Relaxed structures: BaCaOSe

Hydrostatic pressure was applied to BaCaOSe. The atoms and the lattice relaxed at each pressure.

BaCaOSe (P4/mmm), unstable to distortion according to a learned potential, relaxed in PBE (VASP):
{"group": "P4/mmm", "cell": {"a": 4.0, "c": 6.389}, "sites": [["Ba", "1c", 0.5, 0.5, 0], ["Ca", "1b", 0, 0, 0.5], ["O", "1a", 0, 0, 0], ["Se", "1d", 0.5, 0.5, 0.5]]}

BaCaOSe (P4/mmm), at 1.5 GPa, relaxed in PBE (VASP):
{"group": "P4/mmm", "cell": {"a": 3.971, "c": 6.299}, "sites": [["Ba", "1c", 0.5, 0.5, 0], ["Ca", "1b", 0, 0, 0.5], ["O", "1a", 0, 0, 0], ["Se", "1d", 0.5, 0.5, 0.5]]}

BaCaOSe (P4/mmm), at 3 GPa, relaxed in PBE (VASP):
{"group": "P4/mmm", "cell": {"a": 3.945, "c": 6.225}, "sites": [["Ba", "1c", 0.5, 0.5, 0], ["Ca", "1b", 0, 0, 0.5], ["O", "1a", 0, 0, 0], ["Se", "1d", 0.5, 0.5, 0.5]]}

BaCaOSe (P4/mmm), at 4.5 GPa, relaxed in PBE (VASP):
{"group": "P4/mmm", "cell": {"a": 3.92, "c": 6.162}, "sites": [["Ba", "1c", 0.5, 0.5, 0], ["Ca", "1b", 0, 0, 0.5], ["O", "1a", 0, 0, 0], ["Se", "1d", 0.5, 0.5, 0.5]]}
